Relaxed structures: Ta3NbNi8

Shear strain was applied to Ta3NbNi8 between [0001] and [1-100]. The strain is the decrease of the right angle between them, in hundredths of a radian. Only the atoms relaxed in the strained cells.

Ta3NbNi8 (P3m1), relaxed in r2SCAN (VASP):
{"group": "P3m1", "cell": {"a": 4.757, "c": 7.737}, "sites": [["Nb", "1a", 0, 0, 0.9462], ["Ni", "1b", "1/3", "2/3", 0.5], ["Ni", "1b", "1/3", "2/3", 0.9999], ["Ni", "3d", 0.1647, 0.3294, 0.2517], ["Ni", "3d", 0.5021, 0.0041, 0.7483], ["Ta", "1a", 0, 0, 0.5608], ["Ta", "1c", "2/3", "1/3", 0.0537], ["Ta", "1c", "2/3", "1/3", 0.4395]]}

Ta3NbNi8 (P3m1), +1.5% shear strain between [0001] and [1-100], relaxed in r2SCAN (VASP):
{"group": "Cm", "cell": {"a": 8.239, "b": 4.757, "c": 7.737, "beta": 90.86}, "sites": [["Nb", "2a", 0.4996, 0.5, 0.9462], ["Ni", "2a", 0.1666, 0.5, 0.9999], ["Ni", "2a", 0.1668, 0.5, 0.5], ["Ni", "2a", 0.3353, 0.5, 0.2529], ["Ni", "2a", 0.4979, 0, 0.7469], ["Ni", "4b", 0.0823, 0.2471, 0.2511], ["Ni", "4b", 0.251, 0.2469, 0.749], ["Ta", "2a", 0.0007, 0, 0.5607], ["Ta", "2a", 0.3327, 0, 0.4395], ["Ta", "2a", 0.3339, 0, 0.0537]]}

Ta3NbNi8 (P3m1), +1.5% shear strain between [0001] and [1-100], relaxed in PBEsol (VASP):
{"group": "Cm", "cell": {"a": 8.203, "b": 4.736, "c": 7.699, "beta": 90.86}, "sites": [["Nb", "2a", 0.4996, 0.5, 0.9458], ["Ni", "2a", 0.1666, 0.5, 0], ["Ni", "2a", 0.1668, 0.5, 0.4999], ["Ni", "2a", 0.3354, 0.5, 0.2526], ["Ni", "2a", 0.4978, 0, 0.7471], ["Ni", "4b", 0.0822, 0.2469, 0.2507], ["Ni", "4b", 0.2511, 0.2468, 0.7494], ["Ta", "2a", 0.0006, 0, 0.5603], ["Ta", "2a", 0.3327, 0, 0.4402], ["Ta", "2a", 0.3339, 0, 0.054]]}

Ta3NbNi8 (P3m1), +3% shear strain between [0001] and [1-100], relaxed in r2SCAN (VASP):
{"group": "Cm", "cell": {"a": 8.24, "b": 4.757, "c": 7.738, "beta": 91.72}, "sites": [["Nb", "2a", 0.4993, 0.5, 0.9461], ["Ni", "2a", 0.1665, 0.5, 0.9999], ["Ni", "2a", 0.1669, 0.5, 0.5], ["Ni", "2a", 0.3352, 0.5, 0.2541], ["Ni", "2a", 0.4979, 0, 0.7454], ["Ni", "4b", 0.0822, 0.2471, 0.2504], ["Ni", "4b", 0.2511, 0.2469, 0.7498], ["Ta", "2a", 0.0014, 0, 0.5607], ["Ta", "2a", 0.332, 0, 0.4395], ["Ta", "2a", 0.3344, 0, 0.0538]]}

Ta3NbNi8 (P3m1), +3% shear strain between [0001] and [1-100], relaxed in PBEsol (VASP):
{"group": "Cm", "cell": {"a": 8.204, "b": 4.736, "c": 7.7, "beta": 91.72}, "sites": [["Nb", "2a", 0.4993, 0.5, 0.9457], ["Ni", "2a", 0.1665, 0.5, 0], ["Ni", "2a", 0.1669, 0.5, 0.4999], ["Ni", "2a", 0.3354, 0.5, 0.254], ["Ni", "2a", 0.4978, 0, 0.7457], ["Ni", "4b", 0.0822, 0.2469, 0.25], ["Ni", "4b", 0.2511, 0.2468, 0.7501], ["Ta", "2a", 0.0013, 0, 0.5603], ["Ta", "2a", 0.332, 0, 0.4402], ["Ta", "2a", 0.3343, 0, 0.054]]}

Ta3NbNi8 (P3m1), +4.5% shear strain between [0001] and [1-100], relaxed in r2SCAN (VASP):
{"group": "Cm", "cell": {"a": 8.241, "b": 4.757, "c": 7.739, "beta": 92.58}, "sites": [["Nb", "2a", 0.4991, 0.5, 0.946], ["Ni", "2a", 0.1663, 0.5, 0.9999], ["Ni", "2a", 0.1671, 0.5, 0.5], ["Ni", "2a", 0.3353, 0.5, 0.2554], ["Ni", "2a", 0.4978, 0, 0.744], ["Ni", "4b", 0.0821, 0.2471, 0.2498], ["Ni", "4b", 0.2511, 0.2469, 0.7505], ["Ta", "2a", 0.0022, 0, 0.5607], ["Ta", "2a", 0.3312, 0, 0.4395], ["Ta", "2a", 0.3348, 0, 0.0539]]}

Ta3NbNi8 (P3m1), +4.5% shear strain between [0001] and [1-100], relaxed in PBEsol (VASP):
{"group": "Cm", "cell": {"a": 8.205, "b": 4.736, "c": 7.701, "beta": 92.58}, "sites": [["Nb", "2a", 0.499, 0.5, 0.9457], ["Ni", "2a", 0.1664, 0.5, 0], ["Ni", "2a", 0.167, 0.5, 0.4999], ["Ni", "2a", 0.3354, 0.5, 0.2553], ["Ni", "2a", 0.4977, 0, 0.7442], ["Ni", "4b", 0.0821, 0.247, 0.2494], ["Ni", "4b", 0.2511, 0.2468, 0.7508], ["Ta", "2a", 0.002, 0, 0.5605], ["Ta", "2a", 0.3313, 0, 0.44], ["Ta", "2a", 0.3347, 0, 0.0541]]}
